Relaxed structures: WMoO6

In WMoO6, every O atom was replaced by S or Se. Each began in the structure of WMoO6, and the atoms and the lattice relaxed within its symmetry.

WMoS6 (Amm2), unstable to distortion according to a learned potential, relaxed in PBEsol (doubtful):
{"group": "Amm2", "cell": {"a": 7.368, "b": 10.975, "c": 5.844}, "sites": [["Mo", "2a", 0, 0, 0.779], ["S", "4c", 0.2504, 0, 0.0004], ["S", "4d", 0, 0.1558, 0.5663], ["S", "4e", 0.5, 0.1572, 0.434], ["W", "2b", 0.5, 0, 0.2196]]}

WMoSe6 (Amm2), unstable to distortion according to a learned potential, relaxed in PBEsol:
{"group": "Amm2", "cell": {"a": 9.325, "b": 6.822, "c": 7.426}, "sites": [["Mo", "2a", 0, 0, 0.0952], ["Se", "4c", 0.2478, 0, 0.9925], ["Se", "4d", 0, 0.2264, 0.7742], ["Se", "4e", 0.5, 0.2263, 0.2299], ["W", "2b", 0.5, 0, 0.9115]]}
